Relaxed structures: In3AlP4

One point defect at a time was put into In3AlP4: P vacancy (next to 3 Al and 3 In); Al interstitial; H interstitial. The perfect cell has 32 atoms. Its lattice was held, and the atoms relaxed.

A neutral P vacancy (next to 3 Al and 3 In) in In3AlP4 (R-3m), 32-atom cell, relaxed in r2SCAN:
{"group": "R3m", "cell": {"a": 7.613, "c": 37.406}, "sites": [["Al", "3a", 0, 0, 0.5004], ["Al", "9b", 0.1816, 0.3631, 0.8294], ["In", "3a", 0, 0, 0.0005], ["In", "3a", 0, 0, 0.2484], ["In", "3a", 0, 0, 0.7532], ["In", "9b", 0.0122, 0.5061, 0.2495], ["In", "9b", 0.1676, 0.3352, 0.3335], ["In", "9b", 0.1687, 0.3374, 0.0841], ["P", "3a", 0, 0, 0.1266], ["P", "3a", 0, 0, 0.3769], ["P", "3a", 0, 0, 0.6245], ["P", "9b", 0.0016, 0.5008, 0.8698], ["P", "9b", 0.0026, 0.5013, 0.3766], ["P", "9b", 0.0033, 0.5017, 0.6232], ["P", "9b", 0.1708, 0.3416, 0.4675]]}

A neutral P vacancy (next to 3 Al and 3 In) in In3AlP4 (R-3m), 32-atom cell, relaxed in PBEsol:
{"group": "R3m", "cell": {"a": 7.582, "c": 37.055}, "sites": [["Al", "3a", 0, 0, 0.4994], ["Al", "9b", 0.0285, 0.5142, 0.5034], ["In", "3a", 0, 0, 0.2464], ["In", "3a", 0, 0, 0.7515], ["In", "3a", 0, 0, 0.999], ["In", "9b", 0.0037, 0.5019, 0.0001], ["In", "9b", 0.0059, 0.503, 0.2486], ["In", "9b", 0.1703, 0.3406, 0.0848], ["P", "3a", 0, 0, 0.3765], ["P", "3a", 0, 0, 0.6237], ["P", "3a", 0, 0, 0.8739], ["P", "9b", 0.0071, 0.5035, 0.8657], ["P", "9b", 0.1681, 0.3362, 0.4637], ["P", "9b", 0.1686, 0.3371, 0.9567], ["P", "9b", 0.1686, 0.3372, 0.7098]]}

A neutral Al interstitial in In3AlP4 (R-3m), 32-atom cell, relaxed in r2SCAN:
{"group": "R3m", "cell": {"a": 7.613, "c": 37.406}, "sites": [["Al", "3a", 0, 0, 0.4968], ["Al", "3a", 0, 0, 0.9382], ["Al", "9b", 0.0018, 0.5009, 0.4985], ["In", "3a", 0, 0, 0.0117], ["In", "3a", 0, 0, 0.2456], ["In", "3a", 0, 0, 0.7546], ["In", "9b", 0.0427, 0.5214, 0.243], ["In", "9b", 0.1674, 0.3349, 0.3341], ["In", "9b", 0.1678, 0.3355, 0.0862], ["P", "3a", 0, 0, 0.1302], ["P", "3a", 0, 0, 0.3767], ["P", "3a", 0, 0, 0.6245], ["P", "3a", 0, 0, 0.8724], ["P", "9b", 0.0052, 0.5026, 0.867], ["P", "9b", 0.0103, 0.5051, 0.3774], ["P", "9b", 0.1686, 0.3371, 0.4645], ["P", "9b", 0.1699, 0.3398, 0.9575]]}

A neutral Al interstitial in In3AlP4 (R-3m), 32-atom cell, relaxed in PBEsol:
{"group": "R3m", "cell": {"a": 7.582, "c": 37.055}, "sites": [["Al", "3a", 0, 0, 0.0623], ["Al", "3a", 0, 0, 0.503], ["Al", "9b", 0.1694, 0.3388, 0.8345], ["In", "3a", 0, 0, 0.2453], ["In", "3a", 0, 0, 0.7549], ["In", "3a", 0, 0, 0.9888], ["In", "9b", 0, 0.5, 0.9991], ["In", "9b", 0.0005, 0.5003, 0.2467], ["In", "9b", 0.1889, 0.3778, 0.0902], ["P", "3a", 0, 0, 0.1286], ["P", "3a", 0, 0, 0.3745], ["P", "3a", 0, 0, 0.6233], ["P", "3a", 0, 0, 0.8689], ["P", "9b", 0.0029, 0.5015, 0.869], ["P", "9b", 0.0085, 0.5043, 0.3761], ["P", "9b", 0.1692, 0.3384, 0.467], ["P", "9b", 0.172, 0.344, 0.9558]]}

A neutral H interstitial in In3AlP4 (R-3m), 32-atom cell, relaxed in r2SCAN:
33
Lattice="-3.8066 6.5933 0 -7.6133 0 0 3.8066 -2.1978 12.4686" pbc="T T T"
Al -7.607 6.571 0.049
P -7.607 2.806 1.216
P -3.8 2.365 1.374
P -9.575 5.897 1.456
P -5.639 5.897 1.456
H -7.607 1.675 2.107
In -3.8 4.473 2.985
In -7.607 4.482 3.121
In -5.573 1.08 3.245
In -2.028 1.08 3.245
P -5.693 3.251 4.599
P -1.908 3.251 4.599
P 0.006 -0.063 4.741
P -3.8 -0.118 4.781
In -7.607 2.205 6.246
In -3.8 2.207 6.277
In -5.672 5.462 6.346
In -1.929 5.462 6.346
P -5.703 1.062 7.879
P -1.898 1.062 7.879
P -7.607 4.318 7.878
P -3.8 4.307 7.877
In 0.006 -0.071 9.405
In -3.8 -0.031 9.435
In -5.686 3.225 9.46
In -1.915 3.225 9.46
P -1.922 -1.127 11.094
P 1.934 -1.127 11.094
P 0.006 2.156 11.185
P -3.8 2.268 11.192
Al -1.813 0.925 12.354
Al 1.825 0.925 12.354
Al 0.006 4.262 12.384

A neutral H interstitial in In3AlP4 (R-3m), 32-atom cell, relaxed in PBEsol:
33
Lattice="-3.7909 6.5661 0 -7.5819 0 0 3.7909 -2.1887 12.3516" pbc="T T T"
Al -5.568 3.287 0.015
Al -2.001 3.287 0.015
P -7.576 2.428 1.172
P -9.527 5.653 1.334
P -5.624 5.653 1.334
P -3.785 2.209 1.38
H -7.576 1.652 2.427
In -7.576 4.431 2.951
In -3.785 4.417 2.97
In -5.533 1.001 3.152
In -2.037 1.001 3.152
P -5.685 3.257 4.523
P -1.884 3.257 4.523
P -3.785 -0.14 4.734
P 0.006 -0.029 4.66
In -7.576 2.216 6.172
In -3.785 2.201 6.163
In -5.65 5.422 6.272
In -1.919 5.422 6.272
P -5.679 1.109 7.769
P -1.89 1.109 7.769
P -7.576 4.345 7.823
P -3.785 4.306 7.814
In 0.006 0.029 9.335
In -3.785 0.021 9.363
In -5.666 3.26 9.419
In -1.904 3.26 9.419
P -1.84 -1.056 10.987
P 1.853 -1.056 10.987
P -3.785 2.123 11.147
P 0.006 2.264 11.074
Al 0.006 -2.18 12.341
Al -3.785 -2.086 12.283
